Relaxed structures: Cs2Tl2BrCl5

In Cs2Tl2BrCl5, a fraction x of the Cs atoms was replaced by Rb. Every composition used one cell of 10 atoms with 2 of these sites, and the atoms and the lattice relaxed.

Cs2Tl2BrCl5 (I4mm), unstable to distortion according to a learned potential, relaxed in PBEsol+D3(BJ) (SIESTA):
{"group": "I4mm", "cell": {"a": 7.724, "c": 11.169}, "sites": [["Br", "2a", 0, 0, 0.2417], ["Cl", "2a", 0, 0, 0.7625], ["Cl", "8c", 0.2394, 0.2394, 0.9905], ["Cs", "4b", 0, 0.5, 0.2624], ["Tl", "2a", 0, 0, 0.5109], ["Tl", "2a", 0, 0, 0.998]]}

CsRbTl2BrCl5 (Imm2), unstable to distortion according to a learned potential, relaxed in PBEsol+D3(BJ) (SIESTA):
{"group": "Imm2", "cell": {"a": 7.652, "b": 7.781, "c": 11.225}, "sites": [["Br", "2a", 0, 0, 0.7612], ["Cl", "2a", 0, 0, 0.239], ["Cl", "8e", 0.2439, 0.235, 0.0164], ["Cs", "2b", 0, 0.5, 0.235], ["Rb", "2b", 0, 0.5, 0.7074], ["Tl", "2a", 0, 0, 0.0033], ["Tl", "2a", 0, 0, 0.4884]]}

Rb2Tl2BrCl5 (I4mm), unstable to distortion according to a learned potential, relaxed in PBEsol+D3(BJ) (SIESTA):
{"group": "I4mm", "cell": {"a": 7.7, "c": 11.289}, "sites": [["Br", "2a", 0, 0, 0.2364], ["Cl", "2a", 0, 0, 0.7602], ["Cl", "8c", 0.2396, 0.2396, 0.9767], ["Rb", "4b", 0, 0.5, 0.2935], ["Tl", "2a", 0, 0, 0.5133], ["Tl", "2a", 0, 0, 0.9963]]}
